Relaxed structures: La3Cu3Bi4

In La3Cu3Bi4, one Bi atom in 16 was replaced by As, Se or Sb. All runs used one cell of 40 atoms, in which the atoms and the lattice relaxed.

La3Cu3Bi4 (I-43d), relaxed in r2SCAN+D3(BJ):
{"group": "I-43d", "cell": {"a": 10.006}, "sites": [["Bi", "16c", 0.0803, 0.0803, 0.0803], ["Cu", "12b", 0, 0.25, 0.875], ["La", "12a", 0, 0.25, 0.375]]}

La3Cu3Bi4 (I-43d), relaxed in HSE06:
{"group": "I-43d", "cell": {"a": 10.072}, "sites": [["Bi", "16c", 0.0805, 0.0805, 0.0805], ["Cu", "12b", 0, 0.25, 0.875], ["La", "12a", 0, 0.25, 0.375]]}

As substituting for Bi in La3Cu3Bi4 (I-43d), 1 in 16, relaxed in r2SCAN:
{"group": "R3", "cell": {"a": 14.182, "c": 17.461}, "sites": [["As", "3a", 0, 0, 0.8229], ["Bi", "3a", 0, 0, 0.0801], ["Bi", "3a", 0, 0, 0.3303], ["Bi", "3a", 0, 0, 0.5783], ["Bi", "9b", 0.1123, 0.3843, 0.8067], ["Bi", "9b", 0.1129, 0.7269, 0.0569], ["Bi", "9b", 0.1133, 0.7266, 0.5576], ["Bi", "9b", 0.1133, 0.3875, 0.3071], ["Cu", "9b", 0.1658, 0.4565, 0.9583], ["Cu", "9b", 0.1667, 0.7098, 0.7092], ["Cu", "9b", 0.1669, 0.7087, 0.2079], ["Cu", "9b", 0.1759, 0.4693, 0.4602], ["La", "9b", 0.0414, 0.837, 0.7089], ["La", "9b", 0.0418, 0.8333, 0.2088], ["La", "9b", 0.0422, 0.2043, 0.9563], ["La", "9b", 0.0425, 0.211, 0.4582]]}

As substituting for Bi in La3Cu3Bi4 (I-43d), 1 in 16, relaxed in PBEsol:
{"group": "R3", "cell": {"a": 13.987, "c": 17.213}, "sites": [["As", "3a", 0, 0, 0.8254], ["Bi", "3a", 0, 0, 0.0823], ["Bi", "3a", 0, 0, 0.3324], ["Bi", "3a", 0, 0, 0.5803], ["Bi", "9b", 0.1111, 0.3857, 0.806], ["Bi", "9b", 0.1117, 0.7244, 0.0562], ["Bi", "9b", 0.1117, 0.3887, 0.3065], ["Bi", "9b", 0.1119, 0.7241, 0.5568], ["Cu", "9b", 0.1658, 0.4565, 0.9583], ["Cu", "9b", 0.1666, 0.7096, 0.7091], ["Cu", "9b", 0.167, 0.7088, 0.208], ["Cu", "9b", 0.1755, 0.4693, 0.46], ["La", "9b", 0.0411, 0.8364, 0.709], ["La", "9b", 0.0418, 0.2039, 0.9563], ["La", "9b", 0.0419, 0.8335, 0.2088], ["La", "9b", 0.0425, 0.2108, 0.4582]]}

As substituting for Bi in La3Cu3Bi4 (I-43d), 1 in 16, relaxed in r2SCAN+D3(BJ):
{"group": "R3", "cell": {"a": 14.076, "c": 17.326}, "sites": [["As", "3a", 0, 0, 0.8239], ["Bi", "3a", 0, 0, 0.0807], ["Bi", "3a", 0, 0, 0.3309], ["Bi", "3a", 0, 0, 0.579], ["Bi", "9b", 0.1119, 0.3848, 0.8065], ["Bi", "9b", 0.1125, 0.7261, 0.0566], ["Bi", "9b", 0.1128, 0.3878, 0.3069], ["Bi", "9b", 0.1129, 0.7258, 0.5574], ["Cu", "9b", 0.1659, 0.4565, 0.9583], ["Cu", "9b", 0.1667, 0.7097, 0.7091], ["Cu", "9b", 0.1669, 0.7087, 0.208], ["Cu", "9b", 0.1757, 0.4691, 0.4601], ["La", "9b", 0.0413, 0.8367, 0.7089], ["La", "9b", 0.0418, 0.8334, 0.2088], ["La", "9b", 0.042, 0.2042, 0.9563], ["La", "9b", 0.0425, 0.2109, 0.4582]]}

As substituting for Bi in La3Cu3Bi4 (I-43d), 1 in 16, relaxed in HSE06:
{"group": "R3", "cell": {"a": 14.169, "c": 17.437}, "sites": [["As", "3a", 0, 0, 0.8238], ["Bi", "3a", 0, 0, 0.0808], ["Bi", "3a", 0, 0, 0.331], ["Bi", "3a", 0, 0, 0.5792], ["Bi", "9b", 0.1118, 0.3849, 0.8064], ["Bi", "9b", 0.1124, 0.7259, 0.0566], ["Bi", "9b", 0.1128, 0.388, 0.3069], ["Bi", "9b", 0.1129, 0.7256, 0.5573], ["Cu", "9b", 0.1658, 0.4565, 0.9584], ["Cu", "9b", 0.1665, 0.7098, 0.7092], ["Cu", "9b", 0.1668, 0.7085, 0.208], ["Cu", "9b", 0.175, 0.4681, 0.46], ["La", "9b", 0.0414, 0.8369, 0.7089], ["La", "9b", 0.0417, 0.8333, 0.2088], ["La", "9b", 0.042, 0.2042, 0.9563], ["La", "9b", 0.0424, 0.2109, 0.4582]]}

Se substituting for Bi in La3Cu3Bi4 (I-43d), 1 in 16, relaxed in r2SCAN:
{"group": "R3", "cell": {"a": 14.21, "c": 17.446}, "sites": [["Bi", "3a", 0, 0, 0.0792], ["Bi", "3a", 0, 0, 0.3306], ["Bi", "3a", 0, 0, 0.5796], ["Bi", "9b", 0.1124, 0.7258, 0.0568], ["Bi", "9b", 0.1128, 0.3857, 0.8068], ["Bi", "9b", 0.1131, 0.7254, 0.5576], ["Bi", "9b", 0.1139, 0.3878, 0.3064], ["Cu", "9b", 0.1659, 0.7077, 0.2082], ["Cu", "9b", 0.1664, 0.4576, 0.9584], ["Cu", "9b", 0.1666, 0.709, 0.7087], ["Cu", "9b", 0.1684, 0.4578, 0.46], ["La", "9b", 0.0414, 0.8332, 0.2086], ["La", "9b", 0.0415, 0.2092, 0.4581], ["La", "9b", 0.0419, 0.2082, 0.9584], ["La", "9b", 0.0423, 0.8361, 0.709], ["Se", "3a", 0, 0, 0.8195]]}

Se substituting for Bi in La3Cu3Bi4 (I-43d), 1 in 16, relaxed in PBEsol:
{"group": "R3", "cell": {"a": 14.008, "c": 17.206}, "sites": [["Bi", "3a", 0, 0, 0.0817], ["Bi", "3a", 0, 0, 0.3327], ["Bi", "3a", 0, 0, 0.5812], ["Bi", "9b", 0.1113, 0.7235, 0.0562], ["Bi", "9b", 0.1115, 0.3869, 0.8062], ["Bi", "9b", 0.1116, 0.723, 0.5568], ["Bi", "9b", 0.1123, 0.389, 0.3059], ["Cu", "9b", 0.1662, 0.4574, 0.9584], ["Cu", "9b", 0.1662, 0.708, 0.2081], ["Cu", "9b", 0.1666, 0.709, 0.7088], ["Cu", "9b", 0.1701, 0.4608, 0.4599], ["La", "9b", 0.0415, 0.8334, 0.2087], ["La", "9b", 0.0418, 0.2099, 0.4581], ["La", "9b", 0.0418, 0.2072, 0.958], ["La", "9b", 0.0422, 0.8358, 0.7088], ["Se", "3a", 0, 0, 0.8223]]}

Se substituting for Bi in La3Cu3Bi4 (I-43d), 1 in 16, relaxed in r2SCAN+D3(BJ):
{"group": "R3", "cell": {"a": 14.101, "c": 17.313}, "sites": [["Bi", "3a", 0, 0, 0.08], ["Bi", "3a", 0, 0, 0.3312], ["Bi", "3a", 0, 0, 0.5802], ["Bi", "9b", 0.1121, 0.7251, 0.0566], ["Bi", "9b", 0.1124, 0.3862, 0.8066], ["Bi", "9b", 0.1126, 0.7246, 0.5574], ["Bi", "9b", 0.1134, 0.3882, 0.3063], ["Cu", "9b", 0.166, 0.7078, 0.2082], ["Cu", "9b", 0.1663, 0.4575, 0.9584], ["Cu", "9b", 0.1667, 0.709, 0.7087], ["Cu", "9b", 0.169, 0.4588, 0.46], ["La", "9b", 0.0415, 0.8333, 0.2086], ["La", "9b", 0.0416, 0.2094, 0.4581], ["La", "9b", 0.0419, 0.2077, 0.9581], ["La", "9b", 0.0423, 0.8359, 0.709], ["Se", "3a", 0, 0, 0.821]]}

Se substituting for Bi in La3Cu3Bi4 (I-43d), 1 in 16, relaxed in HSE06:
{"group": "R3", "cell": {"a": 14.191, "c": 17.437}, "sites": [["Bi", "3a", 0, 0, 0.0798], ["Bi", "3a", 0, 0, 0.3313], ["Bi", "3a", 0, 0, 0.5803], ["Bi", "9b", 0.1119, 0.7248, 0.0567], ["Bi", "9b", 0.1121, 0.3856, 0.8065], ["Bi", "9b", 0.1129, 0.7242, 0.5572], ["Bi", "9b", 0.1135, 0.3883, 0.3065], ["Cu", "9b", 0.1657, 0.7075, 0.2081], ["Cu", "9b", 0.1665, 0.7089, 0.7088], ["Cu", "9b", 0.1665, 0.4578, 0.9585], ["Cu", "9b", 0.1697, 0.4596, 0.4599], ["La", "9b", 0.0414, 0.2093, 0.4582], ["La", "9b", 0.0415, 0.8332, 0.2087], ["La", "9b", 0.0418, 0.209, 0.959], ["La", "9b", 0.0424, 0.8358, 0.7083], ["Se", "3a", 0, 0, 0.8193]]}

Sb substituting for Bi in La3Cu3Bi4 (I-43d), 1 in 16, relaxed in r2SCAN:
{"group": "R3", "cell": {"a": 14.233, "c": 17.465}, "sites": [["Bi", "3a", 0, 0, 0.0801], ["Bi", "3a", 0, 0, 0.33], ["Bi", "3a", 0, 0, 0.5792], ["Bi", "9b", 0.113, 0.3856, 0.8068], ["Bi", "9b", 0.1133, 0.7268, 0.557], ["Bi", "9b", 0.1134, 0.3869, 0.307], ["Bi", "9b", 0.1134, 0.7271, 0.0568], ["Cu", "9b", 0.1663, 0.4576, 0.9584], ["Cu", "9b", 0.1667, 0.7088, 0.7087], ["Cu", "9b", 0.1669, 0.7086, 0.2081], ["Cu", "9b", 0.1704, 0.4632, 0.4589], ["La", "9b", 0.0416, 0.834, 0.7083], ["La", "9b", 0.0417, 0.8333, 0.2086], ["La", "9b", 0.0418, 0.2066, 0.9576], ["La", "9b", 0.0421, 0.2094, 0.4583], ["Sb", "3a", 0, 0, 0.8273]]}

Sb substituting for Bi in La3Cu3Bi4 (I-43d), 1 in 16, relaxed in PBEsol:
{"group": "R3", "cell": {"a": 14.035, "c": 17.219}, "sites": [["Bi", "3a", 0, 0, 0.0821], ["Bi", "3a", 0, 0, 0.332], ["Bi", "3a", 0, 0, 0.5812], ["Bi", "9b", 0.1117, 0.387, 0.8061], ["Bi", "9b", 0.112, 0.3881, 0.3064], ["Bi", "9b", 0.112, 0.7242, 0.5563], ["Bi", "9b", 0.1122, 0.7246, 0.0561], ["Cu", "9b", 0.1663, 0.4576, 0.9584], ["Cu", "9b", "1/6", 0.7087, 0.7087], ["Cu", "9b", 0.1669, 0.7086, 0.2082], ["Cu", "9b", 0.1701, 0.463, 0.4589], ["La", "9b", 0.0414, 0.8339, 0.7083], ["La", "9b", "1/24", 0.2065, 0.9576], ["La", "9b", 0.0418, 0.8334, 0.2085], ["La", "9b", 0.0421, 0.2094, 0.4583], ["Sb", "3a", 0, 0, 0.8292]]}

Sb substituting for Bi in La3Cu3Bi4 (I-43d), 1 in 16, relaxed in r2SCAN+D3(BJ):
{"group": "R3", "cell": {"a": 14.126, "c": 17.332}, "sites": [["Bi", "3a", 0, 0, 0.0807], ["Bi", "3a", 0, 0, 0.3306], ["Bi", "3a", 0, 0, 0.5799], ["Bi", "9b", 0.1126, 0.386, 0.8066], ["Bi", "9b", 0.1129, 0.726, 0.5567], ["Bi", "9b", 0.113, 0.3873, 0.3068], ["Bi", "9b", 0.113, 0.7263, 0.0566], ["Cu", "9b", 0.1663, 0.4576, 0.9584], ["Cu", "9b", 0.1667, 0.7087, 0.7087], ["Cu", "9b", 0.1669, 0.7086, 0.2081], ["Cu", "9b", 0.1703, 0.4631, 0.4589], ["La", "9b", 0.0415, 0.8339, 0.7083], ["La", "9b", 0.0417, 0.2066, 0.9577], ["La", "9b", 0.0417, 0.8334, 0.2085], ["La", "9b", 0.0421, 0.2094, 0.4583], ["Sb", "3a", 0, 0, 0.8279]]}

Sb substituting for Bi in La3Cu3Bi4 (I-43d), 1 in 16, relaxed in HSE06:
{"group": "R3", "cell": {"a": 14.218, "c": 17.443}, "sites": [["Bi", "3a", 0, 0, 0.0808], ["Bi", "3a", 0, 0, 0.3308], ["Bi", "3a", 0, 0, 0.5801], ["Bi", "9b", 0.1125, 0.3862, 0.8065], ["Bi", "9b", 0.1128, 0.7258, 0.5567], ["Bi", "9b", 0.1129, 0.3874, 0.3067], ["Bi", "9b", 0.1129, 0.7261, 0.0565], ["Cu", "9b", 0.1663, 0.4576, 0.9584], ["Cu", "9b", 0.1667, 0.7088, 0.7087], ["Cu", "9b", 0.1669, 0.7085, 0.2082], ["Cu", "9b", 0.17, 0.4626, 0.4589], ["La", "9b", 0.0416, 0.834, 0.7083], ["La", "9b", 0.0417, 0.8333, 0.2086], ["La", "9b", 0.0417, 0.2065, 0.9576], ["La", "9b", 0.0421, 0.2094, 0.4583], ["Sb", "3a", 0, 0, 0.8281]]}
